Relaxed structures: In4N3As

In In4N3As, one In atom in 16 (next to 4 N) was replaced by Al, Si or Ge. All runs used one cell of 32 atoms, in which the atoms and the lattice relaxed.

In4N3As (Cm), relaxed in r2SCAN:
{"group": "Cm", "cell": {"a": 13.775, "b": 3.705, "c": 6.462, "beta": 117.22}, "sites": [["As", "2a", 0.0661, 0, 0.3934], ["In", "2a", 0.0015, 0, 0.6983], ["In", "2a", 0.2455, 0.5, 0.0868], ["In", "2a", 0.2719, 0, 0.5961], ["In", "2a", 0.4746, 0, 0.1119], ["N", "2a", 0.06, 0.5, 0.8996], ["N", "2a", 0.298, 0, 0.9659], ["N", "2a", 0.3225, 0.5, 0.488]]}

In4N3As (Cm), relaxed in HSE06:
{"group": "Cm", "cell": {"a": 13.726, "b": 3.707, "c": 6.441, "beta": 117.24}, "sites": [["As", "2a", 0.4342, 0.5, 0.607], ["In", "2a", 0.0248, 0.5, 0.8867], ["In", "2a", 0.2283, 0.5, 0.4043], ["In", "2a", 0.2545, 0, 0.9139], ["In", "2a", 0.4985, 0.5, 0.3015], ["N", "2a", 0.1778, 0, 0.5117], ["N", "2a", 0.2017, 0.5, 0.0338], ["N", "2a", 0.4403, 0, 0.101]]}

Al substituting for In (next to 4 N) in In4N3As (Cm), 1 in 16, relaxed in r2SCAN:
32
Lattice="0 7.3536 0 3.0614 3.6768 -5.6396 -10.7351 3.6768 -5.6908" pbc="T T T"
In -7.758 9.122 -10.374
In -7.758 12.939 -10.374
N -5.979 9.029 -9.128
N -5.979 13.032 -9.128
Al -5.958 7.354 -7.994
In -5.991 11.03 -7.951
In -3.017 5.546 -7.372
In -9.752 7.354 -7.415
In -3.017 9.161 -7.372
N -4.226 7.354 -7.002
N -4.022 11.03 -6.884
N -7.628 7.354 -6.706
N -7.795 11.03 -6.591
N -0.961 5.537 -6.542
N -0.961 9.17 -6.542
In -0.92 3.677 -5.389
In -7.711 5.514 -5.42
In -7.711 9.193 -5.42
In -0.821 7.354 -5.331
In -3.991 7.354 -4.799
In -4.015 3.677 -4.712
As 1.285 3.677 -4.205
As -5.554 5.538 -4.16
As 1.439 7.354 -4.207
As -5.554 9.169 -4.16
N -2.186 7.354 -3.567
N -2.194 3.677 -3.548
In -2.152 1.844 -2.272
In -2.152 5.509 -2.272
In 0.921 7.354 -1.761
N -0.116 1.841 -1.228
N -0.116 5.512 -1.228

Al substituting for In (next to 4 N) in In4N3As (Cm), 1 in 16, relaxed in PBEsol:
32
Lattice="0 7.2871 0 3.0555 3.6436 -5.6387 -10.7362 3.6436 -5.7017" pbc="T T T"
In -7.751 9.034 -10.384
In -7.751 12.827 -10.384
N -5.978 8.952 -9.138
N -5.978 12.909 -9.138
Al -5.966 7.287 -7.999
In -5.996 10.931 -7.962
In -3.018 5.495 -7.373
In -9.755 7.287 -7.414
In -3.018 9.079 -7.373
N -4.233 7.287 -7.002
N -4.038 10.931 -6.883
N -7.634 7.287 -6.721
N -0.963 5.486 -6.558
N -0.963 9.088 -6.558
N -7.8 10.931 -6.609
In -0.926 3.644 -5.396
In -7.72 5.466 -5.429
In -7.72 9.108 -5.429
In -0.826 7.287 -5.339
In -3.969 7.287 -4.807
In -4.007 3.644 -4.715
As 1.268 3.644 -4.191
As -5.568 5.495 -4.163
As 1.426 7.287 -4.206
As -5.568 9.079 -4.163
N -2.19 3.644 -3.556
N -2.178 7.287 -3.573
In -2.152 1.827 -2.275
In -2.152 5.46 -2.275
In 0.92 7.287 -1.76
N -0.128 1.824 -1.222
N -0.128 5.463 -1.222

Al substituting for In (next to 4 N) in In4N3As (Cm), 1 in 16, relaxed in HSE06:
32
Lattice="0 7.364 0 3.0538 3.682 -5.6175 -10.6994 3.682 -5.6635" pbc="T T T"
In -7.742 9.136 -10.324
In -7.742 12.956 -10.324
N -5.959 9.049 -9.095
N -5.959 13.043 -9.095
Al -5.932 7.364 -7.962
In -5.967 11.046 -7.914
In -9.729 7.364 -7.376
In -3.004 5.553 -7.347
In -3.004 9.175 -7.347
N -4.195 7.364 -6.97
N -3.999 11.046 -6.86
N -7.618 7.364 -6.659
N -7.767 11.046 -6.557
N -0.955 5.544 -6.512
N -0.955 9.184 -6.512
In -0.909 3.682 -5.369
In -7.684 5.52 -5.394
In -7.684 9.208 -5.394
In -0.817 7.364 -5.312
In -3.988 7.364 -4.771
In -4 3.682 -4.693
As 1.286 3.682 -4.183
As 1.438 7.364 -4.19
As -5.527 5.54 -4.148
As -5.527 9.188 -4.148
N -2.18 7.364 -3.553
N -2.184 3.682 -3.533
In -2.144 1.846 -2.268
In -2.144 5.518 -2.268
In 0.917 7.364 -1.751
N -0.114 1.841 -1.222
N -0.114 5.523 -1.222

Si substituting for In (next to 4 N) in In4N3As (Cm), 1 in 16, relaxed in r2SCAN:
32
Lattice="0 7.4038 0 3.0345 3.7019 -5.6793 -10.5521 3.7019 -5.6823" pbc="T T T"
In -7.545 9.138 -10.404
In -7.545 13.073 -10.404
N -5.876 5.863 -8.981
N -5.876 8.944 -8.981
Si -5.852 7.404 -7.994
In -5.881 11.106 -7.946
In -9.564 7.404 -7.464
In -2.998 5.589 -7.384
In -2.998 9.218 -7.384
N -4.262 7.404 -7.055
N -7.34 7.404 -6.853
N -3.952 11.106 -6.875
N -0.952 5.588 -6.557
N -0.952 9.22 -6.557
N -7.658 11.106 -6.628
In -7.541 5.553 -5.526
In -7.541 9.255 -5.526
In -0.922 3.702 -5.421
In -0.754 7.404 -5.338
In -3.942 7.404 -4.797
In -3.988 3.702 -4.698
As 1.282 3.702 -4.262
As 1.552 7.404 -4.265
As -5.485 5.587 -4.128
As -5.485 9.221 -4.128
N -2.126 7.404 -3.57
N -2.161 3.702 -3.545
In -2.125 1.862 -2.276
In -2.125 5.542 -2.276
In 0.894 7.404 -1.848
N -0.071 1.853 -1.245
N -0.071 5.551 -1.245

Si substituting for In (next to 4 N) in In4N3As (Cm), 1 in 16, relaxed in PBEsol (doubtful: this method may have relaxed the cell to another structure than the given one):
32
Lattice="0 7.1716 0 3.0618 3.5858 -5.8154 -10.5285 3.5858 -5.7551" pbc="T T T"
In -7.379 8.907 -10.625
In -7.379 12.608 -10.625
N -5.842 5.646 -9.053
N -5.842 8.698 -9.053
Si -5.825 7.172 -8.1
In -5.86 10.757 -8.074
In -9.523 7.172 -7.577
In -2.947 5.409 -7.519
In -2.947 8.935 -7.519
N -4.225 7.172 -7.132
N -7.287 7.172 -7.006
N -3.944 10.757 -6.961
N -0.895 5.403 -6.737
N -0.895 8.94 -6.737
N -7.635 10.757 -6.749
In -7.551 5.43 -5.651
In -7.551 8.913 -5.651
In -0.829 3.586 -5.524
In -0.74 7.172 -5.473
In -3.934 7.172 -4.905
In -3.938 3.586 -4.809
As 1.374 3.586 -4.317
As 1.508 7.172 -4.306
As -5.548 5.399 -4.156
As -5.548 8.944 -4.156
N -2.119 3.586 -3.674
N -2.122 7.172 -3.706
In -2.124 1.797 -2.35
In -2.124 5.374 -2.35
In 0.894 7.172 -1.869
N -0.136 1.805 -1.267
N -0.136 5.367 -1.267

Si substituting for In (next to 4 N) in In4N3As (Cm), 1 in 16, relaxed in HSE06:
32
Lattice="0 7.383 0 3.0343 3.6915 -5.6745 -10.532 3.6915 -5.6672" pbc="T T T"
In -7.538 9.11 -10.376
In -7.538 13.039 -10.376
N -5.859 8.925 -8.98
N -5.859 13.224 -8.98
Si -5.834 7.383 -7.99
In -5.861 11.075 -7.943
In -2.986 5.571 -7.368
In -9.554 7.383 -7.429
In -2.986 9.195 -7.368
N -4.243 7.383 -7.042
N -3.943 11.075 -6.863
N -7.325 7.383 -6.835
N -7.632 11.075 -6.624
N -0.944 5.57 -6.549
N -0.944 9.196 -6.549
In -7.508 5.534 -5.529
In -7.508 9.232 -5.529
In -0.911 3.692 -5.413
In -0.752 7.383 -5.336
In -3.94 7.383 -4.79
In -3.979 3.692 -4.692
As 1.543 7.383 -4.251
As 1.276 3.692 -4.235
As -5.475 5.57 -4.112
As -5.475 9.196 -4.112
N -2.126 7.383 -3.574
N -2.157 3.692 -3.543
In -2.12 1.855 -2.279
In -2.12 5.528 -2.279
In 0.895 7.383 -1.836
N -0.07 1.844 -1.229
N -0.07 5.539 -1.229

Ge substituting for In (next to 4 N) in In4N3As (Cm), 1 in 16, relaxed in r2SCAN:
32
Lattice="0 7.4416 0 3.0454 3.7208 -5.6471 -10.6782 3.7208 -5.6978" pbc="T T T"
In -7.733 9.224 -10.406
In -7.733 13.101 -10.406
N -5.961 9.1 -9.092
N -5.961 13.225 -9.092
Ge -5.937 7.442 -7.995
In -5.964 11.162 -7.919
In -2.991 5.594 -7.386
In -9.721 7.442 -7.435
In -2.991 9.29 -7.386
N -4.209 7.442 -7.038
N -3.996 11.162 -6.893
N -7.553 7.442 -6.73
N -7.763 11.162 -6.594
N -0.957 5.603 -6.537
N -0.957 9.28 -6.537
In -0.91 3.721 -5.391
In -7.673 5.564 -5.436
In -7.673 9.319 -5.436
In -0.806 7.442 -5.337
In -3.984 7.442 -4.79
In -4.002 3.721 -4.71
As 1.293 3.721 -4.211
As -5.519 5.6 -4.174
As 1.473 7.442 -4.222
As -5.519 9.283 -4.174
N -2.171 7.442 -3.568
N -2.181 3.721 -3.542
In -2.146 1.866 -2.285
In -2.146 5.576 -2.285
In 0.903 7.442 -1.786
N -0.104 1.859 -1.248
N -0.104 5.582 -1.248

Ge substituting for In (next to 4 N) in In4N3As (Cm), 1 in 16, relaxed in PBEsol:
32
Lattice="0 7.3782 0 3.0394 3.6891 -5.6447 -10.6732 3.6891 -5.7042" pbc="T T T"
In -7.716 9.148 -10.414
In -7.716 12.986 -10.414
N -5.954 9.034 -9.098
N -5.954 13.1 -9.098
Ge -5.94 7.378 -7.997
In -5.966 11.067 -7.928
In -2.991 5.545 -7.381
In -9.714 7.378 -7.43
In -2.991 9.211 -7.381
N -4.208 7.378 -7.034
N -4.007 11.067 -6.888
N -7.554 7.378 -6.739
N -7.763 11.067 -6.605
N -0.956 5.554 -6.547
N -0.956 9.202 -6.547
In -0.911 3.689 -5.393
In -7.675 5.521 -5.44
In -7.675 9.235 -5.44
In -0.815 7.378 -5.343
In -3.969 7.378 -4.797
In -3.995 3.689 -4.711
As 1.286 3.689 -4.201
As -5.527 5.557 -4.171
As 1.453 7.378 -4.219
As -5.527 9.199 -4.171
N -2.165 7.378 -3.571
N -2.175 3.689 -3.549
In -2.147 1.849 -2.289
In -2.147 5.53 -2.289
In 0.902 7.378 -1.782
N -0.118 1.844 -1.245
N -0.118 5.534 -1.245

Ge substituting for In (next to 4 N) in In4N3As (Cm), 1 in 16, relaxed in HSE06:
32
Lattice="0 7.4179 0 3.0412 3.709 -5.6429 -10.653 3.709 -5.688" pbc="T T T"
In -7.719 9.197 -10.392
In -7.719 13.057 -10.392
N -5.947 9.074 -9.09
N -5.947 13.18 -9.09
Ge -5.922 7.418 -7.991
In -5.946 11.127 -7.915
In -2.979 5.574 -7.373
In -9.698 7.418 -7.412
In -2.979 9.262 -7.373
N -4.194 7.418 -7.027
N -3.986 11.127 -6.884
N -7.529 7.418 -6.72
N -7.736 11.127 -6.587
N -0.949 5.584 -6.532
N -0.949 9.252 -6.532
In -0.899 3.709 -5.385
In -7.648 5.544 -5.433
In -7.648 9.292 -5.433
In -0.803 7.418 -5.336
In -3.98 7.418 -4.787
In -3.992 3.709 -4.708
As 1.292 3.709 -4.192
As -5.507 5.582 -4.161
As 1.463 7.418 -4.207
As -5.507 9.254 -4.161
N -2.17 7.418 -3.574
N -2.177 3.709 -3.546
In -2.141 1.859 -2.291
In -2.141 5.559 -2.291
In 0.904 7.418 -1.774
N -0.105 1.853 -1.24
N -0.105 5.565 -1.24
